Relaxed structures: BaRu2Ge2

Films of BaRu2Ge2 with (100) faces were cut to different thicknesses. Each has the bulk's composition, and bare surfaces. The in-plane lattice was held at the bulk's, and all atoms relaxed.

The (100) surface of BaRu2Ge2 (Fddd), 6.3 Å film, relaxed in r2SCAN:
20
Lattice="8.2253 0.0636 0 -1.4903 8.0894 0 0 0 17.7324" pbc="T T F"
Ru 4.517 2.999 6.485
Ru 2.218 5.154 6.485
Ba 0 0 6.581
Ge 2.181 2.798 6.637
Ge 4.554 5.355 6.637
Ru 2.912 0.991 8.052
Ge 5.332 1.491 8.074
Ge 1.403 6.662 8.074
Ru 3.823 7.162 8.052
Ba -0.745 4.045 8.154
Ba 3.368 4.077 9.578
Ru 7.025 1.023 9.68
Ge 1.219 1.459 9.658
Ge 5.516 6.694 9.658
Ru -0.29 7.131 9.68
Ge 6.294 2.83 11.096
Ge 0.441 5.323 11.096
Ba 4.113 0.032 11.152
Ru 0.405 2.967 11.248
Ru 6.33 5.186 11.248

The (100) surface of BaRu2Ge2 (Fddd), 6.3 Å film, relaxed in PBEsol:
20
Lattice="8.2386 0 0 -1.5553 8.0905 0 0 0 17.7324" pbc="T T F"
Ru 4.492 2.982 6.541
Ru 2.192 5.108 6.541
Ba 0 0 6.687
Ge 2.159 2.768 6.731
Ge 4.524 5.322 6.731
Ru 2.944 0.947 8.082
Ge 5.347 1.469 8.094
Ba -0.778 4.045 8.134
Ge 1.336 6.621 8.094
Ru 3.739 7.144 8.082
Ge 1.228 1.469 9.639
Ba 3.342 4.045 9.599
Ge 5.455 6.621 9.639
Ru 7.063 0.947 9.65
Ru -0.38 7.144 9.65
Ba 4.119 0 11.046
Ge 6.279 2.768 11.001
Ge 0.405 5.322 11.001
Ru 0.372 2.982 11.192
Ru 6.311 5.108 11.192

The (100) surface of BaRu2Ge2 (Fddd), 7.9 Å film, relaxed in r2SCAN:
25
Lattice="8.2253 0.0636 0 -1.4903 8.0894 0 0 0 19.3099" pbc="T T F"
Ba 0 0 6.516
Ru 4.513 2.978 6.453
Ru 2.222 5.175 6.453
Ge 2.173 2.825 6.623
Ge 4.562 5.328 6.623
Ru 2.882 0.994 8.018
Ru 3.853 7.159 8.018
Ge 5.309 1.483 8.061
Ba -0.745 4.045 8.122
Ge 1.426 6.67 8.061
Ru 7.047 1.037 9.655
Ge 1.212 1.467 9.655
Ba 3.368 4.077 9.655
Ge 5.523 6.686 9.655
Ru -0.312 7.116 9.655
Ba 4.113 0.032 11.188
Ge 6.281 2.66 11.249
Ge 0.454 5.494 11.249
Ru 0.432 3.018 11.292
Ru 6.303 5.135 11.292
Ge 2.364 2.667 12.687
Ge 4.371 5.486 12.687
Ba 0 0 12.794
Ru 4.662 3.159 12.857
Ru 2.073 4.994 12.857

The (100) surface of BaRu2Ge2 (Fddd), 7.9 Å film, relaxed in PBEsol:
25
Lattice="8.2386 0 0 -1.5553 8.0905 0 0 0 19.3099" pbc="T T F"
Ru 4.489 2.959 6.527
Ru 2.194 5.132 6.527
Ba 0 0 6.656
Ge 2.151 2.793 6.724
Ge 4.532 5.298 6.724
Ru 2.906 0.949 8.06
Ge 5.307 1.464 8.121
Ba -0.778 4.045 8.143
Ge 1.376 6.627 8.121
Ru 3.777 7.142 8.06
Ru 7.075 0.961 9.655
Ge 1.219 1.476 9.655
Ba 3.342 4.045 9.655
Ge 5.464 6.614 9.655
Ru -0.391 7.129 9.655
Ba 4.119 0 11.167
Ge 6.248 2.602 11.189
Ru 0.383 3.033 11.25
Ru 6.3 5.058 11.25
Ge 0.435 5.488 11.189
Ge 2.336 2.64 12.586
Ge 4.347 5.451 12.586
Ba 0 0 12.654
Ru 4.625 3.123 12.783
Ru 2.058 4.967 12.783

The (100) surface of BaRu2Ge2 (Fddd), 9.5 Å film, relaxed in r2SCAN:
30
Lattice="8.2253 0.0636 0 -1.4903 8.0894 0 0 0 20.8873" pbc="T T F"
Ba 0 0 6.473
Ru 4.467 3.017 6.487
Ru 2.268 5.137 6.487
Ge 2.133 2.77 6.571
Ge 4.602 5.383 6.571
Ru 2.868 0.98 8
Ru 3.867 7.173 8
Ge 5.284 1.491 8.062
Ba -0.745 4.045 8.057
Ge 1.451 6.662 8.062
Ru 7.043 1.061 9.631
Ba 3.368 4.077 9.576
Ru -0.308 7.092 9.631
Ge 1.214 1.438 9.651
Ge 5.521 6.715 9.651
Ge 6.266 2.671 11.236
Ge 0.469 5.482 11.236
Ba 4.113 0.032 11.311
Ru 0.438 3.047 11.256
Ru 6.297 5.106 11.256
Ba 0 0 12.83
Ge 2.196 2.617 12.825
Ge 4.539 5.536 12.825
Ru 4.612 3.129 12.887
Ru 2.123 5.025 12.887
Ge 5.347 1.338 14.316
Ge 1.388 6.815 14.316
Ru 3.014 1.092 14.4
Ba -0.745 4.045 14.414
Ru 3.721 7.061 14.4

The (100) surface of BaRu2Ge2 (Fddd), 9.5 Å film, relaxed in PBEsol:
30
Lattice="8.2386 0 0 -1.5553 8.0905 0 0 0 20.8873" pbc="T T F"
Ba 0 0 6.636
Ru 4.445 2.995 6.58
Ru 2.238 5.096 6.58
Ge 2.113 2.743 6.698
Ge 4.57 5.347 6.698
Ru 2.892 0.938 8.065
Ge 5.29 1.468 8.133
Ba -0.778 4.045 8.111
Ge 1.393 6.622 8.133
Ru 3.791 7.152 8.065
Ru 7.071 0.988 9.649
Ba 3.342 4.045 9.618
Ru -0.388 7.102 9.649
Ge 1.224 1.439 9.683
Ge 5.46 6.652 9.683
Ge 6.237 2.606 11.204
Ru 0.39 3.057 11.239
Ru 6.294 5.033 11.239
Ge 0.446 5.484 11.204
Ba 4.119 0 11.269
Ba 0 0 12.776
Ge 2.171 2.577 12.755
Ru 4.569 3.107 12.823
Ru 2.115 4.983 12.823
Ge 4.512 5.514 12.755
Ge 5.348 1.302 14.19
Ge 1.335 6.789 14.19
Ru 3.016 1.05 14.308
Ba -0.778 4.045 14.251
Ru 3.667 7.04 14.308

The (100) surface of BaRu2Ge2 (Fddd), 11.0 Å film, relaxed in r2SCAN:
35
Lattice="8.2253 0.0636 0 -1.4903 8.0894 0 0 0 22.4648" pbc="T T F"
Ba 0 0 6.461
Ru 4.486 3.008 6.451
Ru 2.249 5.145 6.451
Ge 2.149 2.783 6.558
Ge 4.586 5.37 6.558
Ru 2.877 0.983 7.983
Ge 5.297 1.489 8.031
Ba -0.745 4.045 8.045
Ge 1.438 6.664 8.031
Ru 3.858 7.17 7.983
Ba 3.368 4.077 9.543
Ru 7.046 1.067 9.613
Ge 1.22 1.432 9.634
Ge 5.515 6.721 9.634
Ru -0.311 7.086 9.613
Ba 4.113 0.032 11.232
Ge 6.294 2.672 11.232
Ru 0.459 3.05 11.232
Ru 6.276 5.103 11.232
Ge 0.441 5.481 11.232
Ge 2.192 2.608 12.83
Ge 4.543 5.545 12.83
Ba 0 0 12.922
Ru 4.575 3.108 12.851
Ru 2.16 5.045 12.851
Ge 5.32 1.47 14.434
Ba -0.745 4.045 14.419
Ge 1.415 6.683 14.434
Ru 2.945 1.066 14.482
Ru 3.79 7.087 14.482
Ge 1.041 1.441 15.907
Ge 5.694 6.712 15.907
Ru 6.965 0.96 16.014
Ba 3.368 4.077 16.004
Ru -0.23 7.193 16.014

The (100) surface of BaRu2Ge2 (Fddd), 11.0 Å film, relaxed in PBEsol:
35
Lattice="8.2386 0 0 -1.5553 8.0905 0 0 0 22.4648" pbc="T T F"
Ru 4.465 2.987 6.565
Ru 2.218 5.103 6.565
Ba 0 0 6.651
Ge 2.131 2.755 6.707
Ge 4.552 5.335 6.707
Ru 2.903 0.94 8.069
Ge 5.302 1.467 8.124
Ba -0.778 4.045 8.118
Ge 1.382 6.624 8.124
Ru 3.78 7.151 8.069
Ba 3.342 4.045 9.61
Ru 7.074 0.995 9.652
Ge 1.228 1.435 9.681
Ge 5.456 6.656 9.681
Ru -0.391 7.096 9.652
Ba 4.119 0 11.232
Ge 6.273 2.607 11.232
Ru 0.415 3.06 11.232
Ru 6.268 5.03 11.232
Ge 0.411 5.484 11.232
Ge 2.164 2.569 12.784
Ru 4.538 3.089 12.813
Ru 2.145 5.001 12.813
Ge 4.519 5.522 12.784
Ba 0 0 12.854
Ge 5.336 1.438 14.341
Ba -0.778 4.045 14.347
Ge 1.347 6.652 14.341
Ru 2.967 1.017 14.396
Ru 3.717 7.074 14.396
Ge 1.039 1.432 15.758
Ba 3.342 4.045 15.814
Ge 5.645 6.658 15.758
Ru 6.988 0.904 15.9
Ru -0.304 7.187 15.9
